Relaxed structures: GeSi5N8

One point defect at a time was put into GeSi5N8: Ge-on-Si antisite (site 1 of 2); H interstitial. The perfect cell has 56 atoms. Its lattice was held, and the atoms relaxed.

GeSi5N8 (I-4), relaxed in r2SCAN+D3(BJ)-ATM:
{"group": "I-4", "cell": {"a": 6.477, "c": 6.519}, "sites": [["Ge", "2a", 0, 0, 0], ["N", "8g", 0.0329, 0.7199, 0.5959], ["N", "8g", 0.034, 0.7724, 0.1621], ["Si", "2d", 0, 0.5, 0.75], ["Si", "8g", 0.1211, 0.2503, 0.3768]]}

A neutral Ge-on-Si antisite (site 1 of 2) in GeSi5N8 (I-4), 56-atom cell, relaxed in r2SCAN:
56
Lattice="6.4892 0 6.4892 6.4892 0 -6.4892 0 6.5317 6.4892" pbc="T T T"
Ge 6.482 0 -6.479
N 7.914 0.628 -3.458
Si 6.486 1.635 -3.255
N 5.056 0.621 -3.044
N 6.696 2.649 -1.839
Si 4.023 0.805 -1.628
Si 10.511 0.808 -1.613
Si 5.703 4.071 -1.625
Si 8.103 2.473 -0.813
N 5 1.055 -0.228
N 11.493 1.062 -0.208
N 4.678 3.87 -0.223
N 1.474 1.054 0.22
N 7.918 1.066 0.15
N 8.31 3.888 0.208
Si 4.868 2.451 0.786
N 6.287 5.464 1.48
Si 2.458 0.805 1.62
Ge 8.948 0.8 1.623
Si 7.286 4.062 1.625
N 3.465 2.208 1.766
N 9.993 2.281 1.775
N 6.281 2.631 1.822
Si 4.893 5.705 2.462
N 1.772 4.333 3.026
N 8.258 4.326 3.03
N 7.867 0.617 3.105
Ge 3.248 3.27 3.239
Si 6.467 1.638 3.265
Ge 9.743 3.292 3.259
N 5.048 0.63 3.467
N 4.729 4.313 3.468
N 11.217 4.341 3.471
Si 8.107 5.73 4.032
N 3.025 2.216 4.716
N 9.509 2.21 4.715
N 6.693 2.643 4.684
Si 5.704 4.072 4.866
N 6.704 5.472 5.003
N 3.032 5.902 5.065
N 9.52 5.903 5.068
Si 8.11 2.455 5.702
N 4.682 3.903 6.275
Si 3.249 4.897 6.492
Si 9.745 4.872 6.477
Ge 6.465 6.525 6.471
N 8.308 3.887 6.698
Si 4.885 2.48 7.272
N 9.998 5.832 7.906
N 3.46 5.906 7.918
N 6.275 5.484 7.963
Si 7.284 4.081 8.113
N 6.292 2.648 8.301
Si 4.873 5.735 8.949
Si 8.098 5.715 10.547
N 6.703 5.465 11.524

A neutral Ge-on-Si antisite (site 1 of 2) in GeSi5N8 (I-4), 56-atom cell, relaxed in PBEsol:
56
Lattice="6.4991 0 6.4991 6.4991 0 -6.4991 0 6.546 6.4991" pbc="T T T"
Ge 6.492 0.001 -6.489
N 7.929 0.634 -3.461
Si 6.496 1.638 -3.26
N 5.062 0.626 -3.05
N 6.705 2.65 -1.839
Si 4.028 0.804 -1.632
Si 10.525 0.808 -1.615
Si 5.713 4.078 -1.627
Si 8.116 2.48 -0.813
N 5.002 1.055 -0.226
N 11.506 1.062 -0.205
N 4.687 3.883 -0.221
N 7.935 1.065 0.148
N 1.48 1.054 0.217
N 8.319 3.899 0.207
Si 4.877 2.458 0.786
N 6.3 5.48 1.486
Si 2.464 0.805 1.623
Ge 8.964 0.8 1.626
Si 7.296 4.069 1.627
N 3.469 2.214 1.765
N 10.004 2.289 1.774
N 6.293 2.633 1.824
Si 4.9 5.72 2.468
N 1.772 4.341 3.034
N 8.266 4.333 3.038
N 7.882 0.623 3.112
Ge 3.253 3.277 3.244
Si 6.476 1.642 3.271
Ge 9.758 3.299 3.265
N 5.052 0.636 3.469
N 4.74 4.32 3.47
N 11.238 4.349 3.473
Si 8.12 5.745 4.037
N 3.034 2.223 4.727
N 9.527 2.216 4.725
N 6.701 2.645 4.695
Si 5.713 4.079 4.874
N 6.711 5.486 5.006
N 3.04 5.91 5.071
N 9.536 5.911 5.072
Si 8.122 2.462 5.712
N 4.691 3.916 6.287
Si 3.253 4.907 6.502
Si 9.76 4.882 6.485
Ge 6.475 6.54 6.48
N 8.316 3.901 6.705
Si 4.894 2.488 7.282
N 10.01 5.841 7.919
N 3.463 5.915 7.932
N 6.288 5.499 7.978
Si 7.294 4.089 8.124
N 6.305 2.651 8.312
Si 4.879 5.75 8.963
Si 8.111 5.73 10.563
N 6.71 5.479 11.538

A neutral H interstitial in GeSi5N8 (I-4), 56-atom cell, relaxed in r2SCAN (doubtful: a missing or small moment may come from starting with too little spin, or none):
57
Lattice="6.4892 0 6.4892 6.4892 0 -6.4892 0 6.5317 6.4892" pbc="T T T"
N 7.962 0.619 -3.467
Si 6.525 1.631 -3.241
N 5.097 0.632 -3.034
N 6.732 2.637 -1.811
Si 4.058 0.786 -1.629
Si 10.523 0.814 -1.603
Si 5.732 4.072 -1.647
Si 8.125 2.45 -0.747
N 5.085 1.016 -0.266
N 11.514 1.05 -0.216
N 4.7 3.889 -0.233
Ge 6.476 6.511 -0.002
N 1.457 1.034 0.199
N 7.979 1.047 0.247
N 8.311 3.896 0.222
Si 4.952 2.426 0.692
H 2.81 2.837 1.078
N 3.448 2.136 1.505
N 6.288 5.47 1.485
Si 2.447 0.711 1.566
Si 8.969 0.801 1.631
Si 7.288 4.073 1.631
N 9.976 2.2 1.768
N 6.278 2.64 1.803
Si 4.9 5.728 2.473
N 7.922 0.644 3.035
N 8.278 4.312 3.025
N 1.744 4.353 3.045
Si 6.484 1.636 3.23
Ge 9.756 3.253 3.243
Ge 3.272 3.275 3.324
N 5.023 0.661 3.422
N 11.226 4.323 3.457
N 4.776 4.374 3.508
Si 8.146 5.715 4.025
N 9.539 2.193 4.726
N 6.712 2.631 4.661
N 3.05 2.209 4.838
Si 5.743 4.078 4.875
N 6.784 5.444 5.032
N 3.037 5.904 5.061
N 9.547 5.899 5.063
Si 8.116 2.427 5.671
N 4.708 3.891 6.281
Si 3.264 4.873 6.47
Si 9.77 4.914 6.486
Ge 6.538 6.502 6.487
N 8.345 3.859 6.731
Si 4.882 2.453 7.273
N 3.477 5.865 7.9
N 9.972 5.898 7.925
N 6.275 5.474 7.969
Si 7.267 4.082 8.15
N 6.297 2.633 8.31
Si 4.878 5.725 8.944
Si 8.105 5.743 10.521
N 6.702 5.487 11.488

A neutral H interstitial in GeSi5N8 (I-4), 56-atom cell, relaxed in PBEsol:
57
Lattice="6.4991 0 6.4991 6.4991 0 -6.4991 0 6.546 6.4991" pbc="T T T"
N 7.964 0.625 -3.46
Si 6.52 1.629 -3.246
N 5.092 0.624 -3.031
N 6.73 2.631 -1.809
Si 4.05 0.791 -1.623
Si 10.545 0.805 -1.617
Si 5.742 4.078 -1.647
Si 8.14 2.456 -0.762
N 5.038 1.026 -0.22
N 11.527 1.044 -0.222
N 4.707 3.904 -0.221
N 1.506 1.047 0.208
N 8.007 1.042 0.22
N 8.325 3.907 0.211
Si 4.95 2.452 0.727
H 2.781 2.897 1.105
N 6.31 5.488 1.493
Si 2.459 0.732 1.604
Si 8.99 0.8 1.619
Si 7.303 4.081 1.632
N 3.436 2.248 1.672
N 9.985 2.207 1.753
N 6.307 2.634 1.803
Si 4.911 5.736 2.471
N 7.948 0.634 3.032
N 1.768 4.322 3.035
N 8.283 4.314 3.033
Si 6.511 1.628 3.234
Ge 9.773 3.259 3.241
Ge 3.277 3.298 3.329
N 5.034 0.67 3.417
N 4.787 4.329 3.469
N 11.255 4.324 3.457
Si 8.144 5.722 4.026
N 9.561 2.206 4.736
N 6.725 2.624 4.673
N 3.051 2.209 4.78
Si 5.751 4.074 4.873
N 6.766 5.461 5.028
N 3.051 5.898 5.053
N 9.56 5.906 5.055
Si 8.139 2.436 5.677
N 4.712 3.9 6.283
Si 3.268 4.89 6.483
Si 9.786 4.933 6.487
Ge 0.01 6.533 6.493
Ge 6.532 6.529 6.496
N 8.364 3.864 6.741
Si 4.885 2.453 7.272
N 3.483 5.891 7.924
N 9.986 5.902 7.939
N 6.297 5.49 7.99
Si 7.265 4.08 8.152
N 6.304 2.624 8.312
Si 4.894 5.734 8.966
Si 8.126 5.739 10.521
N 6.714 5.501 11.486

A neutral H interstitial in GeSi5N8 (I-4), 56-atom cell, relaxed in r2SCAN+D3(BJ)-ATM (doubtful: a missing or small moment may come from starting with too little spin, or none):
57
Lattice="6.477 0 6.477 6.477 0 -6.477 0 6.5188 6.477" pbc="T T T"
N 7.948 0.62 -3.459
Si 6.513 1.628 -3.235
N 5.085 0.632 -3.029
N 6.718 2.63 -1.806
Si 4.05 0.785 -1.625
Si 10.504 0.812 -1.6
Si 5.722 4.064 -1.644
Si 8.11 2.446 -0.746
N 5.072 1.013 -0.262
N 11.491 1.046 -0.215
N 4.692 3.883 -0.231
Ge 6.465 6.498 -0.002
N 1.457 1.031 0.198
N 7.966 1.043 0.244
N 8.294 3.891 0.22
Si 4.942 2.421 0.692
H 2.802 2.835 1.078
N 3.44 2.139 1.51
N 6.278 5.461 1.484
Si 2.443 0.711 1.564
Si 8.952 0.799 1.627
Si 7.275 4.064 1.628
N 9.955 2.197 1.763
N 6.269 2.633 1.798
Si 4.891 5.717 2.468
N 7.909 0.644 3.03
N 1.742 4.339 3.04
N 8.261 4.302 3.02
Si 6.473 1.632 3.223
Ge 9.738 3.246 3.237
Ge 3.266 3.268 3.317
N 5.012 0.662 3.413
N 11.207 4.312 3.449
N 4.768 4.361 3.498
Si 8.131 5.704 4.017
N 9.523 2.191 4.719
N 6.699 2.624 4.653
N 3.047 2.208 4.828
Si 5.732 4.069 4.865
N 6.769 5.435 5.02
N 3.033 5.89 5.05
N 9.53 5.886 5.051
Si 8.101 2.422 5.66
N 4.701 3.885 6.271
Si 3.258 4.863 6.458
Si 9.751 4.905 6.473
Ge 6.526 6.489 6.474
N 8.328 3.853 6.717
Si 4.872 2.448 7.258
N 3.469 5.853 7.887
N 9.952 5.885 7.911
N 6.266 5.465 7.956
Si 7.252 4.073 8.134
N 6.287 2.626 8.293
Si 4.869 5.713 8.928
Si 8.091 5.73 10.5
N 6.688 5.478 11.464
